Relaxed structures: Ga3AlSbAs3

In Ga3AlSbAs3, every As atom was replaced by N or P. Each began in the structure of Ga3AlSbAs3, and the atoms and the lattice relaxed within its symmetry.

Ga3AlSbAs3 (Pm), relaxed in r2SCAN+rVV10 (our DFT code):
{"group": "Pm", "cell": {"a": 6.704, "b": 4.069, "c": 7.038, "beta": 90.01}, "sites": [["Al", "1b", 0.0043, 0.5, 0.3334], ["As", "1a", 0.8762, 0, 0.1724], ["As", "1b", 0.375, 0.5, 0.3311], ["As", "1b", 0.8727, 0.5, 0.6627], ["Ga", "1a", 0.5081, 0, 0.1801], ["Ga", "1a", 0.9804, 0, 0.8346], ["Ga", "1b", 0.5078, 0.5, 0.6515], ["Sb", "1a", 0.3715, 0, 0.8341]]}

Ga3AlSbAs3 (Pm), relaxed in MS-PBEl (VASP):
{"group": "Pm", "cell": {"a": 6.777, "b": 4.091, "c": 7.093, "beta": 90.07}, "sites": [["Al", "1b", 0.0034, 0.5, 0.6653], ["As", "1a", 0.8757, 0, 0.8267], ["As", "1b", 0.3741, 0.5, 0.669], ["As", "1b", 0.8722, 0.5, 0.3362], ["Ga", "1a", 0.509, 0, 0.8224], ["Ga", "1a", 0.9816, 0, 0.1645], ["Ga", "1b", 0.509, 0.5, 0.349], ["Sb", "1a", 0.371, 0, 0.1668]]}

Ga3AlSbAs3 (Pm), relaxed in HSE06 (our DFT code):
{"group": "Pm", "cell": {"a": 6.73, "b": 4.091, "c": 7.078, "beta": 90.01}, "sites": [["Al", "1b", 0.0039, 0.5, 0.3335], ["As", "1a", 0.8765, 0, 0.1725], ["As", "1b", 0.3747, 0.5, 0.3313], ["As", "1b", 0.873, 0.5, 0.6624], ["Ga", "1a", 0.5076, 0, 0.1801], ["Ga", "1a", 0.9807, 0, 0.8345], ["Ga", "1b", 0.5074, 0.5, 0.6516], ["Sb", "1a", 0.372, 0, 0.8341]]}

Ga3AlSbAs3 (Pm), relaxed in HISS (our DFT code):
{"group": "Pm", "cell": {"a": 6.691, "b": 4.063, "c": 7.032, "beta": 90.01}, "sites": [["Al", "1b", 0.004, 0.5, 0.3334], ["As", "1a", 0.876, 0, 0.1718], ["As", "1b", 0.3756, 0.5, 0.3315], ["As", "1b", 0.8727, 0.5, 0.663], ["Ga", "1a", 0.5076, 0, 0.1798], ["Ga", "1a", 0.9808, 0, 0.8345], ["Ga", "1b", 0.5076, 0.5, 0.6519], ["Sb", "1a", 0.3718, 0, 0.834]]}

Ga3AlSbAs3 (Pm), relaxed in LDA (SIESTA):
{"group": "Pm", "cell": {"a": 6.675, "b": 4.059, "c": 7.016, "beta": 90.01}, "sites": [["Al", "1b", 0.0043, 0.5, 0.3334], ["As", "1a", 0.8767, 0, 0.1729], ["As", "1b", 0.3749, 0.5, 0.3307], ["As", "1b", 0.873, 0.5, 0.6626], ["Ga", "1a", 0.508, 0, 0.1797], ["Ga", "1a", 0.9803, 0, 0.8349], ["Ga", "1b", 0.5072, 0.5, 0.6518], ["Sb", "1a", 0.3715, 0, 0.834]]}

Ga3AlSbN3 (Pm), relaxed in HSE06 (our DFT code):
{"group": "Pm", "cell": {"a": 5.181, "b": 3.242, "c": 7.502, "beta": 90.89}, "sites": [["Al", "1b", 0.9979, 0.5, 0.6546], ["Ga", "1a", 0.5275, 0, 0.7523], ["Ga", "1a", 0.929, 0, 0.2645], ["Ga", "1b", 0.5091, 0.5, 0.412], ["N", "1a", 0.8823, 0, 0.7403], ["N", "1b", 0.3685, 0.5, 0.6483], ["N", "1b", 0.882, 0.5, 0.4068], ["Sb", "1a", 0.3997, 0, 0.1212]]}

Ga3AlSbN3 (Pm), relaxed in HISS (our DFT code):
{"group": "Pm", "cell": {"a": 5.156, "b": 3.226, "c": 7.424, "beta": 90.91}, "sites": [["Al", "1b", 0.9987, 0.5, 0.6554], ["Ga", "1a", 0.5273, 0, 0.7532], ["Ga", "1a", 0.9289, 0, 0.2642], ["Ga", "1b", 0.5102, 0.5, 0.4114], ["N", "1a", 0.8814, 0, 0.7402], ["N", "1b", 0.3701, 0.5, 0.6479], ["N", "1b", 0.8813, 0.5, 0.4061], ["Sb", "1a", 0.398, 0, 0.1215]]}

Ga3AlSbP3 (Pm), relaxed in PBEsol (our DFT code):
{"group": "Pm", "cell": {"a": 6.517, "b": 3.955, "c": 6.853, "beta": 90.02}, "sites": [["Al", "1b", 0.0066, 0.5, 0.6663], ["Ga", "1a", 0.5118, 0, 0.8129], ["Ga", "1a", 0.9701, 0, 0.1651], ["Ga", "1b", 0.5119, 0.5, 0.3564], ["P", "1a", 0.8771, 0, 0.8258], ["P", "1b", 0.3764, 0.5, 0.67], ["P", "1b", 0.8724, 0.5, 0.3389], ["Sb", "1a", 0.3697, 0, 0.1647]]}

Ga3AlSbP3 (Pm), relaxed in r2SCAN+rVV10 (our DFT code):
{"group": "Pm", "cell": {"a": 6.522, "b": 3.953, "c": 6.852, "beta": 90.01}, "sites": [["Al", "1b", 0.0064, 0.5, 0.6664], ["Ga", "1a", 0.5115, 0, 0.8131], ["Ga", "1a", 0.9709, 0, 0.1652], ["Ga", "1b", 0.5121, 0.5, 0.356], ["P", "1a", 0.8769, 0, 0.826], ["P", "1b", 0.376, 0.5, 0.6694], ["P", "1b", 0.8723, 0.5, 0.3391], ["Sb", "1a", 0.3698, 0, 0.1648]]}

Ga3AlSbP3 (Pm), relaxed in MS-PBEl (VASP):
{"group": "Pm", "cell": {"a": 6.57, "b": 3.981, "c": 6.908, "beta": 90.14}, "sites": [["Al", "1b", 0.0053, 0.5, 0.6663], ["Ga", "1a", 0.5088, 0, 0.8136], ["Ga", "1a", 0.973, 0, 0.1659], ["Ga", "1b", 0.5135, 0.5, 0.3561], ["P", "1a", 0.8762, 0, 0.8257], ["P", "1b", 0.3748, 0.5, 0.6678], ["P", "1b", 0.8728, 0.5, 0.3393], ["Sb", "1a", 0.3714, 0, 0.1652]]}

Ga3AlSbP3 (Pm), relaxed in HSE06 (our DFT code):
{"group": "Pm", "cell": {"a": 6.541, "b": 3.971, "c": 6.884, "beta": 90.01}, "sites": [["Al", "1b", 0.006, 0.5, 0.6663], ["Ga", "1a", 0.5112, 0, 0.8131], ["Ga", "1a", 0.9711, 0, 0.1654], ["Ga", "1b", 0.5118, 0.5, 0.356], ["P", "1a", 0.8773, 0, 0.8256], ["P", "1b", 0.3756, 0.5, 0.6694], ["P", "1b", 0.8726, 0.5, 0.3395], ["Sb", "1a", 0.3704, 0, 0.1648]]}

Ga3AlSbP3 (Pm), relaxed in HISS (our DFT code):
{"group": "Pm", "cell": {"a": 6.508, "b": 3.947, "c": 6.844, "beta": 90.01}, "sites": [["Al", "1b", 0.0061, 0.5, 0.6664], ["Ga", "1a", 0.5111, 0, 0.8134], ["Ga", "1a", 0.9714, 0, 0.1654], ["Ga", "1b", 0.5119, 0.5, 0.3555], ["P", "1a", 0.8766, 0, 0.8265], ["P", "1b", 0.3765, 0.5, 0.669], ["P", "1b", 0.8722, 0.5, 0.3388], ["Sb", "1a", 0.3702, 0, 0.1649]]}

Ga3AlSbP3 (Pm), relaxed in LDA (SIESTA):
{"group": "Pm", "cell": {"a": 6.493, "b": 3.939, "c": 6.821, "beta": 90.01}, "sites": [["Al", "1b", 0.0066, 0.5, 0.6664], ["Ga", "1a", 0.5118, 0, 0.813], ["Ga", "1a", 0.9705, 0, 0.1649], ["Ga", "1b", 0.5117, 0.5, 0.3562], ["P", "1a", 0.8773, 0, 0.8255], ["P", "1b", 0.3758, 0.5, 0.67], ["P", "1b", 0.8725, 0.5, 0.3392], ["Sb", "1a", 0.3697, 0, 0.1648]]}

Ga3AlSbP3 (Pm), held on the lattice of Ga3AlSbAs3, relaxed in r2SCAN (our DFT code):
{"group": "Pm", "cell": {"a": 6.724, "b": 4.083, "c": 7.062, "beta": 90.01}, "sites": [["Al", "1b", 0.0052, 0.5, 0.334], ["Ga", "1a", 0.5104, 0, 0.1863], ["Ga", "1a", 0.9731, 0, 0.8339], ["Ga", "1b", 0.5114, 0.5, 0.6448], ["P", "1a", 0.8767, 0, 0.1741], ["P", "1b", 0.3766, 0.5, 0.3322], ["P", "1b", 0.871, 0.5, 0.6607], ["Sb", "1a", 0.3717, 0, 0.834]]}

Ga3AlSbP3 (Pm), held on the lattice of Ga3AlSbAs3, relaxed in PBEsol (our DFT code):
{"group": "Pm", "cell": {"a": 6.706, "b": 4.077, "c": 7.048, "beta": 90.01}, "sites": [["Al", "1b", 0.0055, 0.5, 0.334], ["Ga", "1a", 0.5107, 0, 0.1866], ["Ga", "1a", 0.9721, 0, 0.8342], ["Ga", "1b", 0.5113, 0.5, 0.6444], ["P", "1a", 0.8768, 0, 0.1741], ["P", "1b", 0.3769, 0.5, 0.3316], ["P", "1b", 0.8711, 0.5, 0.661], ["Sb", "1a", 0.3715, 0, 0.8341]]}

Ga3AlSbP3 (Pm), held on the lattice of Ga3AlSbAs3, relaxed in HSE06 (our DFT code):
{"group": "Pm", "cell": {"a": 6.73, "b": 4.091, "c": 7.078, "beta": 90.01}, "sites": [["Al", "1b", 0.005, 0.5, 0.3341], ["Ga", "1a", 0.5102, 0, 0.1863], ["Ga", "1a", 0.9731, 0, 0.8339], ["Ga", "1b", 0.5112, 0.5, 0.6448], ["P", "1a", 0.8769, 0, 0.1743], ["P", "1b", 0.3762, 0.5, 0.3321], ["P", "1b", 0.8714, 0.5, 0.6604], ["Sb", "1a", 0.372, 0, 0.834]]}

Ga3AlSbP3 (Pm), held on the lattice of Ga3AlSbAs3, relaxed in HISS (our DFT code):
{"group": "Pm", "cell": {"a": 6.691, "b": 4.063, "c": 7.033, "beta": 90.01}, "sites": [["Al", "1b", 0.0051, 0.5, 0.334], ["Ga", "1a", 0.5102, 0, 0.1859], ["Ga", "1a", 0.9732, 0, 0.834], ["Ga", "1b", 0.5113, 0.5, 0.6453], ["P", "1a", 0.8763, 0, 0.1733], ["P", "1b", 0.3773, 0.5, 0.3323], ["P", "1b", 0.871, 0.5, 0.6613], ["Sb", "1a", 0.3717, 0, 0.834]]}
